Relaxed structures: BaIr2BP

In BaIr2BP, one B atom in 5 was replaced by C, Al or Ga. All runs used one cell of 25 atoms, in which the atoms and the lattice relaxed.

BaIr2BP (I4mm), relaxed in PBEsol:
{"group": "I4mm", "cell": {"a": 3.92, "c": 11.815}, "sites": [["B", "2a", 0, 0, 0.6753], ["Ba", "2a", 0, 0, 0.9996], ["Ir", "4b", 0, 0.5, 0.2468], ["P", "2a", 0, 0, 0.3541]]}

BaIr2BP (I4mm), relaxed in r2SCAN+SOC:
{"group": "I4mm", "cell": {"a": 3.938, "c": 12.053}, "sites": [["B", "2a", 0, 0, 0.6777], ["Ba", "2a", 0, 0, 0.9994], ["Ir", "4b", 0, 0.5, 0.247], ["P", "2a", 0, 0, 0.3516]]}

BaIr2BP (I4mm), relaxed in HSE06:
{"group": "I4mm", "cell": {"a": 3.927, "c": 12.013}, "sites": [["B", "2a", 0, 0, 0.6785], ["Ba", "2a", 0, 0, 0.9988], ["Ir", "4b", 0, 0.5, 0.2471], ["P", "2a", 0, 0, 0.351]]}

C substituting for B in BaIr2BP (I4mm), 1 in 5, relaxed in r2SCAN:
{"group": "I4", "cell": {"a": 8.774, "c": 12.12}, "sites": [["B", "8c", 0.0995, 0.6998, 0.8233], ["Ba", "2a", 0, 0, 0.9997], ["Ba", "8c", 0.0987, 0.7021, 0.4999], ["C", "2a", 0, 0, 0.322], ["Ir", "4b", 0, 0.5, 0.2536], ["Ir", "8c", 0.0983, 0.1979, 0.2525], ["Ir", "8c", 0.102, 0.1998, 0.7535], ["P", "2a", 0, 0, 0.6491], ["P", "8c", 0.1005, 0.6991, 0.1481]]}

C substituting for B in BaIr2BP (I4mm), 1 in 5, relaxed in PBEsol:
{"group": "I4", "cell": {"a": 8.727, "c": 11.889}, "sites": [["B", "8c", 0.0995, 0.6997, 0.8256], ["Ba", "2a", 0, 0, 0.9996], ["Ba", "8c", 0.0989, 0.7019, 0.5], ["C", "2a", 0, 0, 0.3226], ["Ir", "4b", 0, 0.5, 0.2537], ["Ir", "8c", 0.0982, 0.1979, 0.253], ["Ir", "8c", 0.1019, 0.1999, 0.7539], ["P", "2a", 0, 0, 0.6466], ["P", "8c", 0.1006, 0.699, 0.1452]]}

C substituting for B in BaIr2BP (I4mm), 1 in 5, relaxed in r2SCAN+SOC:
{"group": "I4", "cell": {"a": 8.77, "c": 12.112}, "sites": [["B", "8c", 0.0996, 0.6997, 0.8233], ["Ba", "2a", 0, 0, 0.9997], ["Ba", "8c", 0.0986, 0.7023, 0.4999], ["C", "2a", 0, 0, 0.3221], ["Ir", "4b", 0, 0.5, 0.2536], ["Ir", "8c", 0.0983, 0.1979, 0.2526], ["Ir", "8c", 0.1019, 0.1998, 0.7537], ["P", "2a", 0, 0, 0.6488], ["P", "8c", 0.1005, 0.6991, 0.1477]]}

C substituting for B in BaIr2BP (I4mm), 1 in 5, relaxed in HSE06:
{"group": "I4", "cell": {"a": 8.745, "c": 12.079}, "sites": [["B", "8c", 0.0991, 0.7, 0.8223], ["Ba", "2a", 0, 0, 0.0008], ["Ba", "8c", 0.099, 0.7019, 0.501], ["C", "2a", 0, 0, 0.3187], ["Ir", "4b", 0, 0.5, 0.2538], ["Ir", "8c", 0.0981, 0.1978, 0.2527], ["Ir", "8c", 0.102, 0.1996, 0.7536], ["P", "2a", 0, 0, 0.6488], ["P", "8c", 0.1007, 0.6988, 0.1482]]}

Al substituting for B in BaIr2BP (I4mm), 1 in 5, relaxed in r2SCAN:
{"group": "I4", "cell": {"a": 8.904, "c": 12.071}, "sites": [["Al", "2a", 0, 0, 0.358], ["B", "8c", 0.0993, 0.701, 0.8181], ["Ba", "2a", 0, 0, 0.0007], ["Ba", "8c", 0.1026, 0.6901, 0.5022], ["Ir", "4b", 0, 0.5, 0.2516], ["Ir", "8c", 0.0978, 0.1998, 0.7507], ["Ir", "8c", 0.1043, 0.2074, 0.2493], ["P", "2a", 0, 0, 0.6481], ["P", "8c", 0.0998, 0.7018, 0.149]]}

Al substituting for B in BaIr2BP (I4mm), 1 in 5, relaxed in PBEsol:
{"group": "I4", "cell": {"a": 8.857, "c": 11.755}, "sites": [["Al", "2a", 0, 0, 0.3693], ["B", "8c", 0.0989, 0.7022, 0.8197], ["Ba", "2a", 0, 0, 0.0003], ["Ba", "8c", 0.1052, 0.6859, 0.5017], ["Ir", "4b", 0, 0.5, 0.2512], ["Ir", "8c", 0.0973, 0.1992, 0.7483], ["Ir", "8c", 0.1035, 0.2061, 0.2525], ["P", "2a", 0, 0, 0.639], ["P", "8c", 0.0995, 0.7035, 0.1469]]}

Al substituting for B in BaIr2BP (I4mm), 1 in 5, relaxed in r2SCAN+SOC:
{"group": "I4", "cell": {"a": 8.9, "c": 12.062}, "sites": [["Al", "2a", 0, 0, 0.3584], ["B", "8c", 0.0992, 0.7011, 0.8179], ["Ba", "2a", 0, 0, 0.001], ["Ba", "8c", 0.1027, 0.6901, 0.5023], ["Ir", "4b", 0, 0.5, 0.2517], ["Ir", "8c", 0.0978, 0.1997, 0.7508], ["Ir", "8c", 0.1043, 0.2074, 0.2495], ["P", "2a", 0, 0, 0.6474], ["P", "8c", 0.0997, 0.7019, 0.1486]]}

Al substituting for B in BaIr2BP (I4mm), 1 in 5, relaxed in HSE06:
{"group": "I4", "cell": {"a": 8.872, "c": 12.019}, "sites": [["Al", "2a", 0, 0, 0.3591], ["B", "8c", 0.0995, 0.7008, 0.8171], ["Ba", "2a", 0, 0, 0.0013], ["Ba", "8c", 0.1026, 0.69, 0.5029], ["Ir", "4b", 0, 0.5, 0.2513], ["Ir", "8c", 0.0978, 0.1999, 0.7506], ["Ir", "8c", 0.1042, 0.2071, 0.2494], ["P", "2a", 0, 0, 0.6484], ["P", "8c", 0.0996, 0.7019, 0.149]]}

Ga substituting for B in BaIr2BP (I4mm), 1 in 5, relaxed in r2SCAN:
{"group": "I4", "cell": {"a": 8.896, "c": 12.112}, "sites": [["B", "8c", 0.1001, 0.7001, 0.8179], ["Ba", "2a", 0, 0, 0.9998], ["Ba", "8c", 0.1009, 0.6929, 0.5019], ["Ga", "2a", 0, 0, 0.3624], ["Ir", "4b", 0, 0.5, 0.2516], ["Ir", "8c", 0.0982, 0.2002, 0.752], ["Ir", "8c", 0.1044, 0.2074, 0.2472], ["P", "2a", 0, 0, 0.6513], ["P", "8c", 0.0997, 0.7012, 0.1485]]}

Ga substituting for B in BaIr2BP (I4mm), 1 in 5, relaxed in PBEsol:
{"group": "I4", "cell": {"a": 8.849, "c": 11.825}, "sites": [["B", "8c", 0.0998, 0.7008, 0.8198], ["Ba", "2a", 0, 0, 0.9994], ["Ba", "8c", 0.1025, 0.6899, 0.5017], ["Ga", "2a", 0, 0, 0.3702], ["Ir", "4b", 0, 0.5, 0.2515], ["Ir", "8c", 0.0979, 0.1999, 0.7505], ["Ir", "8c", 0.1037, 0.2063, 0.2493], ["P", "2a", 0, 0, 0.6449], ["P", "8c", 0.0996, 0.7023, 0.146]]}

Ga substituting for B in BaIr2BP (I4mm), 1 in 5, relaxed in r2SCAN+SOC:
{"group": "I4", "cell": {"a": 8.892, "c": 12.105}, "sites": [["B", "8c", 0.1, 0.7001, 0.8179], ["Ba", "2a", 0, 0, 0], ["Ba", "8c", 0.1008, 0.6929, 0.5021], ["Ga", "2a", 0, 0, 0.3626], ["Ir", "4b", 0, 0.5, 0.2519], ["Ir", "8c", 0.0983, 0.2002, 0.7521], ["Ir", "8c", 0.1044, 0.2075, 0.2473], ["P", "2a", 0, 0, 0.6508], ["P", "8c", 0.0997, 0.7013, 0.1481]]}

Ga substituting for B in BaIr2BP (I4mm), 1 in 5, relaxed in HSE06:
{"group": "I4", "cell": {"a": 8.868, "c": 12.057}, "sites": [["B", "8c", 0.1002, 0.7001, 0.8168], ["Ba", "2a", 0, 0, 0.0005], ["Ba", "8c", 0.101, 0.6922, 0.5029], ["Ga", "2a", 0, 0, 0.3635], ["Ir", "4b", 0, 0.5, 0.2514], ["Ir", "8c", 0.0982, 0.2002, 0.7516], ["Ir", "8c", 0.1044, 0.2073, 0.2474], ["P", "2a", 0, 0, 0.6511], ["P", "8c", 0.0996, 0.7014, 0.1486]]}
